Relaxed structures: Mg2Hf3O8

In Mg2Hf3O8, one Mg atom in 4 (4-fold site) was replaced by Cu or In. All runs used one cell of 26 atoms, in which the atoms and the lattice relaxed.

Mg2Hf3O8 (P63mc), relaxed in r2SCAN (VASP):
{"group": "P6_3mc", "cell": {"a": 6.29, "c": 9.289}, "sites": [["Hf", "6c", 0.1642, 0.3284, 0.2435], ["Mg", "2b", "1/3", "2/3", 0.5302], ["Mg", "2b", "1/3", "2/3", 0.9051], ["O", "2a", 0, 0, 0.3522], ["O", "2b", "1/3", "2/3", 0.1249], ["O", "6c", 0.0372, 0.5186, 0.3722], ["O", "6c", 0.1695, 0.3391, 0.6446]]}

Mg2Hf3O8 (P63mc), relaxed in PBEsol (VASP):
{"group": "P6_3mc", "cell": {"a": 6.284, "c": 9.292}, "sites": [["Hf", "6c", 0.1642, 0.3285, 0.2436], ["Mg", "2b", "1/3", "2/3", 0.53], ["Mg", "2b", "1/3", "2/3", 0.9035], ["O", "2a", 0, 0, 0.3524], ["O", "2b", "1/3", "2/3", 0.1248], ["O", "6c", 0.038, 0.519, 0.3722], ["O", "6c", 0.1698, 0.3395, 0.6451]]}

Cu substituting for Mg (4-fold site) in Mg2Hf3O8 (P63mc), 1 in 4, spin-polarized, relaxed in r2SCAN (VASP):
{"group": "P3m1", "cell": {"a": 6.306, "c": 9.205}, "sites": [["Cu", "1b", "1/3", "2/3", 0.9092], ["Hf", "3d", 0.1636, 0.3273, 0.2424], ["Hf", "3d", 0.3278, 0.1639, 0.7448], ["Mg", "1b", "1/3", "2/3", 0.5324], ["Mg", "1c", "2/3", "1/3", 0.0309], ["Mg", "1c", "2/3", "1/3", 0.4037], ["O", "1a", 0, 0, 0.3517], ["O", "1a", 0, 0, 0.8537], ["O", "1b", "1/3", "2/3", 0.1199], ["O", "1c", "2/3", "1/3", 0.6245], ["O", "3d", 0.0387, 0.5193, 0.3707], ["O", "3d", 0.1688, 0.3376, 0.6439], ["O", "3d", 0.3396, 0.1698, 0.1445], ["O", "3d", 0.5206, 0.0412, 0.8742]]}

Cu substituting for Mg (4-fold site) in Mg2Hf3O8 (P63mc), 1 in 4, spin-polarized, relaxed in PBEsol (VASP):
{"group": "P3m1", "cell": {"a": 6.281, "c": 9.273}, "sites": [["Cu", "1b", "1/3", "2/3", 0.905], ["Hf", "3d", 0.1642, 0.3284, 0.243], ["Hf", "3d", 0.3274, 0.1637, 0.7433], ["Mg", "1b", "1/3", "2/3", 0.5309], ["Mg", "1c", "2/3", "1/3", 0.0326], ["Mg", "1c", "2/3", "1/3", 0.4031], ["O", "1a", 0, 0, 0.3522], ["O", "1a", 0, 0, 0.8526], ["O", "1b", "1/3", "2/3", 0.125], ["O", "1c", "2/3", "1/3", 0.6249], ["O", "3d", 0.0383, 0.5192, 0.3722], ["O", "3d", 0.1683, 0.3366, 0.643], ["O", "3d", 0.3403, 0.1701, 0.1453], ["O", "3d", 0.5195, 0.0391, 0.8734]]}

In substituting for Mg (4-fold site) in Mg2Hf3O8 (P63mc), 1 in 4, spin-polarized, relaxed in r2SCAN (VASP):
{"group": "P3m1", "cell": {"a": 6.361, "c": 9.403}, "sites": [["Hf", "3d", 0.1638, 0.3275, 0.2501], ["Hf", "3d", 0.3287, 0.1643, 0.7359], ["In", "1b", "1/3", "2/3", 0.8986], ["Mg", "1b", "1/3", "2/3", 0.5312], ["Mg", "1c", "2/3", "1/3", 0.0307], ["Mg", "1c", "2/3", "1/3", 0.4009], ["O", "1a", 0, 0, 0.3563], ["O", "1a", 0, 0, 0.8423], ["O", "1b", "1/3", "2/3", 0.1402], ["O", "1c", "2/3", "1/3", 0.6181], ["O", "3d", 0.0374, 0.5187, 0.3752], ["O", "3d", 0.1711, 0.3422, 0.6435], ["O", "3d", 0.3384, 0.1692, 0.1515], ["O", "3d", 0.5308, 0.0616, 0.8666]]}

In substituting for Mg (4-fold site) in Mg2Hf3O8 (P63mc), 1 in 4, spin-polarized, relaxed in PBEsol (VASP) (doubtful):
{"group": "P3m1", "cell": {"a": 6.35, "c": 9.386}, "sites": [["Hf", "3d", 0.1639, 0.3279, 0.2495], ["Hf", "3d", 0.3286, 0.1643, 0.7359], ["In", "1b", "1/3", "2/3", 0.8941], ["Mg", "1b", "1/3", "2/3", 0.5308], ["Mg", "1c", "2/3", "1/3", 0.0315], ["Mg", "1c", "2/3", "1/3", 0.3984], ["O", "1a", 0, 0, 0.3564], ["O", "1a", 0, 0, 0.8432], ["O", "1b", "1/3", "2/3", 0.1383], ["O", "1c", "2/3", "1/3", 0.6179], ["O", "3d", 0.0387, 0.5193, 0.3752], ["O", "3d", 0.1722, 0.3444, 0.6451], ["O", "3d", 0.3395, 0.1697, 0.1521], ["O", "3d", 0.5308, 0.0616, 0.8676]]}
